Relaxed structures: YMoN3

In YMoN3, every Y atom was replaced by Sc, La or Lu. Each began in the structure of YMoN3, and the atoms and the lattice relaxed within its symmetry.

YMoN3 (Ama2), relaxed in LDA (Quantum ESPRESSO):
{"group": "Ama2", "cell": {"a": 3.696, "b": 14.251, "c": 5.331}, "sites": [["Mo", "4b", 0.25, 0.4117, 0.0513], ["N", "4b", 0.25, 0.0551, 0.6494], ["N", "4b", 0.25, 0.3021, 0.2325], ["N", "4b", 0.25, 0.3846, 0.7262], ["Y", "4b", 0.25, 0.1682, 0.9997]]}

YMoN3 (Ama2), relaxed in r2SCAN+rVV10 (our DFT code):
{"group": "Ama2", "cell": {"a": 3.737, "b": 14.391, "c": 5.385}, "sites": [["Mo", "4b", 0.25, 0.4115, 0.0509], ["N", "4b", 0.25, 0.0552, 0.6494], ["N", "4b", 0.25, 0.3023, 0.2302], ["N", "4b", 0.25, 0.3864, 0.7281], ["Y", "4b", 0.25, 0.1669, 0.0005]]}

YMoN3 (Ama2), relaxed in SCAN+rVV10 (VASP):
{"group": "Ama2", "cell": {"a": 3.731, "b": 14.401, "c": 5.396}, "sites": [["Mo", "4b", 0.25, 0.4113, 0.051], ["N", "4b", 0.25, 0.055, 0.6497], ["N", "4b", 0.25, 0.3022, 0.23], ["N", "4b", 0.25, 0.386, 0.7279], ["Y", "4b", 0.25, 0.1669, 0.0006]]}

ScMoN3 (Ama2), relaxed in PBEsol (our DFT code):
{"group": "Ama2", "cell": {"a": 3.569, "b": 14.259, "c": 5.05}, "sites": [["Mo", "4b", 0.25, 0.4082, 0.0535], ["N", "4b", 0.25, 0.0573, 0.6732], ["N", "4b", 0.25, 0.2943, 0.2286], ["N", "4b", 0.25, 0.3876, 0.706], ["Sc", "4b", 0.25, 0.1695, 0.998]]}

ScMoN3 (Ama2), relaxed in LDA (Quantum ESPRESSO):
{"group": "Ama2", "cell": {"a": 3.55, "b": 14.13, "c": 5.0}, "sites": [["Mo", "4b", 0.25, 0.4085, 0.0539], ["N", "4b", 0.25, 0.0572, 0.6732], ["N", "4b", 0.25, 0.294, 0.2296], ["N", "4b", 0.25, 0.388, 0.7038], ["Sc", "4b", 0.25, 0.1694, 0.9986]]}

ScMoN3 (Ama2), relaxed in SCAN+rVV10 (VASP):
{"group": "Ama2", "cell": {"a": 3.583, "b": 14.31, "c": 5.075}, "sites": [["Mo", "4b", 0.25, 0.4078, 0.0536], ["N", "4b", 0.25, 0.058, 0.6717], ["N", "4b", 0.25, 0.2943, 0.2281], ["N", "4b", 0.25, 0.3878, 0.7078], ["Sc", "4b", 0.25, 0.1693, 0.998]]}

LaMoN3 (Ama2), relaxed in SCAN+rVV10 (VASP):
{"group": "Ama2", "cell": {"a": 3.943, "b": 14.266, "c": 5.72}, "sites": [["La", "4b", 0.25, 0.1721, 0.9957], ["Mo", "4b", 0.25, 0.4127, 0.0458], ["N", "4b", 0.25, 0.0564, 0.6133], ["N", "4b", 0.25, 0.3125, 0.245], ["N", "4b", 0.25, 0.363, 0.7594]]}

LuMoN3 (Ama2), relaxed in r2SCAN (our DFT code):
{"group": "Ama2", "cell": {"a": 3.672, "b": 14.45, "c": 5.279}, "sites": [["Lu", "4b", 0.25, 0.168, 0.001], ["Mo", "4b", 0.25, 0.4103, 0.0519], ["N", "4b", 0.25, 0.0557, 0.6567], ["N", "4b", 0.25, 0.2995, 0.2284], ["N", "4b", 0.25, 0.3877, 0.7211]]}

LuMoN3 (Ama2), relaxed in r2SCAN+rVV10 (our DFT code):
{"group": "Ama2", "cell": {"a": 3.668, "b": 14.386, "c": 5.256}, "sites": [["Lu", "4b", 0.25, 0.1675, 0.0013], ["Mo", "4b", 0.25, 0.4104, 0.052], ["N", "4b", 0.25, 0.0558, 0.658], ["N", "4b", 0.25, 0.2991, 0.2287], ["N", "4b", 0.25, 0.3889, 0.7192]]}

LuMoN3 (Ama2), relaxed in SCAN+rVV10 (VASP):
{"group": "Ama2", "cell": {"a": 3.666, "b": 14.397, "c": 5.258}, "sites": [["Lu", "4b", 0.25, 0.1681, 0.0002], ["Mo", "4b", 0.25, 0.4104, 0.0523], ["N", "4b", 0.25, 0.0559, 0.6583], ["N", "4b", 0.25, 0.299, 0.2291], ["N", "4b", 0.25, 0.3881, 0.7193]]}

ScMoN3 (Ama2), held on the lattice of YMoN3, relaxed in r2SCAN (our DFT code):
{"group": "Ama2", "cell": {"a": 3.741, "b": 14.45, "c": 5.406}, "sites": [["Mo", "4b", 0.25, 0.4067, 0.0414], ["N", "4b", 0.25, 0.0537, 0.5701], ["N", "4b", 0.25, 0.3136, 0.2732], ["N", "4b", 0.25, 0.3328, 0.7709], ["Sc", "4b", 0.25, 0.2051, 0.0037]]}

ScMoN3 (Ama2), held on the lattice of YMoN3, relaxed in PBEsol (our DFT code):
{"group": "Ama2", "cell": {"a": 3.718, "b": 14.362, "c": 5.374}, "sites": [["Mo", "4b", 0.25, 0.4064, 0.0396], ["N", "4b", 0.25, 0.0533, 0.5626], ["N", "4b", 0.25, 0.3148, 0.2772], ["N", "4b", 0.25, 0.3296, 0.7714], ["Sc", "4b", 0.25, 0.2053, 0.0085]]}

ScMoN3 (Ama2), held on the lattice of YMoN3, relaxed in SCAN+rVV10 (VASP):
{"group": "Ama2", "cell": {"a": 3.731, "b": 14.4, "c": 5.395}, "sites": [["Mo", "4b", 0.25, 0.4067, 0.0442], ["N", "4b", 0.25, 0.0541, 0.5843], ["N", "4b", 0.25, 0.3104, 0.2692], ["N", "4b", 0.25, 0.3365, 0.766], ["Sc", "4b", 0.25, 0.2033, 0.9955]]}
